Cubic Sc3AlSi from first principles

This crystal was derived from Sc3AlC (Pm-3m) by replacing C by Si.

How was it computed?
We optimised the atoms and lattice with plane-wave PBE in GPAW, keeping the symmetry. For comparison we relaxed it with the machine-learned potential PET-OMat-S and LDA (VASP).

Computing times, on virtual CPUs of a shared server
Method | k-points | One run
PBE (GPAW) | 9×9×9 | 1.8 min on 2 CPUs
LDA (VASP) | 9×9×9 | not given
r2SCAN (VASP) | 9×9×9 | not given
HSE06 (VASP) | 5×5×5 | not given
PET-OMat-S | n/a | under 1 s on 1 CPU
One run is the wall time to compute the 5-atom cell from scratch, at fixed geometry with those k-points, plus any analysis of its bands, orbitals and charges, which differs between methods.

A machine-learned potential finds that this structure, once disturbed, distorts and gains at least 289 meV per atom.

Where are the atoms?
The crystal is cubic (Pm-3m). Its primitive cell in extended XYZ format, in Å:
5
Lattice="4.9711 0 0 0 4.9711 0 0 0 4.9711" pbc="T T T"
Si 2.486 2.486 2.486
Al 0 0 0
Sc 0 2.486 2.486
Sc 2.486 2.486 0
Sc 2.486 0 2.486

What is known of its stability?
At 0 K, PBE finds no imaginary vibration at the zone centre, though PET-OMat-S finds it unstable, with imaginary vibration in a supercell of 40 atoms (down to 74i cm⁻¹).

What does the calculation predict?
Property | PBE | PET-OMat-S | LDA
Formation energy (eV/atom) | −0.148 | −0.133 | −0.120
Volume per atom (Å³) | 24.57 | 24.66 | 23.23
Bulk modulus (GPa) | 62 | 61 | 68
Shear modulus (GPa) | 41 | 40 | 43
Debye temperature from elasticity (K) | 451 | 448 | 460
Highest TO phonon at Γ (cm⁻¹) | 469 | 462 | 491

It has no band gap in PBE.